Relaxed structures: ZrCo3Al2

In ZrCo3Al2, every Zr atom was replaced by Sc, V or Hf. Each began in the structure of ZrCo3Al2, and the atoms and the lattice relaxed within its symmetry.

ZrCo3Al2 (P4/mmm), relaxed in r2SCAN+rVV10:
{"group": "P4/mmm", "cell": {"a": 2.855, "c": 9.316}, "sites": [["Al", "2g", 0, 0, 0.3463], ["Co", "1d", 0.5, 0.5, 0.5], ["Co", "2h", 0.5, 0.5, 0.1973], ["Zr", "1a", 0, 0, 0]]}

ScCo3Al2 (P4/mmm), relaxed in PBEsol:
{"group": "P4/mmm", "cell": {"a": 2.911, "c": 8.723}, "sites": [["Al", "2g", 0, 0, 0.3397], ["Co", "1d", 0.5, 0.5, 0.5], ["Co", "2h", 0.5, 0.5, 0.1842], ["Sc", "1a", 0, 0, 0]]}

ScCo3Al2 (P4/mmm), relaxed in r2SCAN+rVV10:
{"group": "P4/mmm", "cell": {"a": 2.909, "c": 8.75}, "sites": [["Al", "2g", 0, 0, 0.3402], ["Co", "1d", 0.5, 0.5, 0.5], ["Co", "2h", 0.5, 0.5, 0.1851], ["Sc", "1a", 0, 0, 0]]}

ScCo3Al2 (P4/mmm), relaxed in HSE06:
{"group": "P4/mmm", "cell": {"a": 2.912, "c": 8.707}, "sites": [["Al", "2g", 0, 0, 0.3403], ["Co", "1d", 0.5, 0.5, 0.5], ["Co", "2h", 0.5, 0.5, 0.1847], ["Sc", "1a", 0, 0, 0]]}

VCo3Al2 (P4/mmm), spin-polarized, relaxed in r2SCAN+rVV10:
{"group": "P4/mmm", "cell": {"a": 2.835, "c": 8.615}, "sites": [["Al", "2g", 0, 0, 0.3354], ["Co", "1d", 0.5, 0.5, 0.5], ["Co", "2h", 0.5, 0.5, 0.1619], ["V", "1a", 0, 0, 0]]}

VCo3Al2 (P4/mmm), spin-polarized, relaxed in HSE06:
{"group": "P4/mmm", "cell": {"a": 2.88, "c": 8.618}, "sites": [["Al", "2g", 0, 0, 0.3389], ["Co", "1d", 0.5, 0.5, 0.5], ["Co", "2h", 0.5, 0.5, 0.16], ["V", "1a", 0, 0, 0]]}

HfCo3Al2 (P4/mmm), relaxed in PBEsol:
{"group": "P4/mmm", "cell": {"a": 2.858, "c": 9.2}, "sites": [["Al", "2g", 0, 0, 0.3446], ["Co", "1d", 0.5, 0.5, 0.5], ["Co", "2h", 0.5, 0.5, 0.1916], ["Hf", "1a", 0, 0, 0]]}

HfCo3Al2 (P4/mmm), relaxed in r2SCAN+rVV10:
{"group": "P4/mmm", "cell": {"a": 2.851, "c": 9.24}, "sites": [["Al", "2g", 0, 0, 0.3452], ["Co", "1d", 0.5, 0.5, 0.5], ["Co", "2h", 0.5, 0.5, 0.193], ["Hf", "1a", 0, 0, 0]]}

HfCo3Al2 (P4/mmm), relaxed in HSE06:
{"group": "P4/mmm", "cell": {"a": 2.851, "c": 9.259}, "sites": [["Al", "2g", 0, 0, 0.3455], ["Co", "1d", 0.5, 0.5, 0.5], ["Co", "2h", 0.5, 0.5, 0.1948], ["Hf", "1a", 0, 0, 0]]}

VCo3Al2 (P4/mmm), held on the lattice of ZrCo3Al2, spin-polarized, relaxed in r2SCAN:
{"group": "P4/mmm", "cell": {"a": 2.863, "c": 9.336}, "sites": [["Al", "2g", 0, 0, 0.335], ["Co", "1d", 0.5, 0.5, 0.5], ["Co", "2h", 0.5, 0.5, 0.1611], ["V", "1a", 0, 0, 0]]}

VCo3Al2 (P4/mmm), held on the lattice of ZrCo3Al2, spin-polarized, relaxed in PBEsol:
{"group": "P4/mmm", "cell": {"a": 2.86, "c": 9.266}, "sites": [["Al", "2g", 0, 0, 0.3345], ["Co", "1d", 0.5, 0.5, 0.5], ["Co", "2h", 0.5, 0.5, 0.1592], ["V", "1a", 0, 0, 0]]}

VCo3Al2 (P4/mmm), held on the lattice of ZrCo3Al2, spin-polarized, relaxed in r2SCAN+rVV10:
{"group": "P4/mmm", "cell": {"a": 2.855, "c": 9.316}, "sites": [["Al", "2g", 0, 0, 0.3349], ["Co", "1d", 0.5, 0.5, 0.5], ["Co", "2h", 0.5, 0.5, 0.161], ["V", "1a", 0, 0, 0]]}
